MgSiTe3 (R3m)

The starting structure is that of Sb2Te3 (R-3m), with Sb replaced by equal parts of Mg and Si in one ordered arrangement.

How was it computed?
We optimised the atoms and lattice with plane-wave rVV10 in the DFT code, keeping the symmetry. We then ran r2SCAN on the result.

Computing times, on virtual CPUs of a shared Intel Xeon (Granite Rapids) server
Method | k-points | One run
rVV10 | 11×11×11 | 2.8 min on 1 CPU
r2SCAN | 11×11×11 | 2.6 min on 1 CPU
One run is the wall time to compute the 5-atom cell from scratch, at fixed geometry with those k-points, plus any analysis of its bands, orbitals and charges, which differs between methods.

The density of states is a broadened average over interpolated bands, and can be 20% or more from the value at the Fermi level itself. The geometry comes from the rVV10 functional, which tends to make lattice constants too large, by up to about 3%.

Where are the atoms?
{"space_group": "R3m (No. 160, hexagonal axes)", "abc_angstrom": [3.989, 3.989, 30.962], "angles": [90, 90, 120], "sites": [["Mg", "3a", 0, 0, 0.3952], ["Si", "3a", 0, 0, 0.6042], ["Te", "3a", 0, 0, 0.7832], ["Te", "3a", 0, 0, 0.2223], ["Te", "3a", 0, 0, 0.995]]}

What does the calculation predict?
Formation energy (eV/atom): rVV10 gives −0.152
Volume per atom (Å³): rVV10 gives 28.45
Density of states at E_F (states/eV per atom): rVV10 gives 0.51, r2SCAN gives 0.44

It has no band gap in rVV10, and the states at the Fermi level are mainly Te p.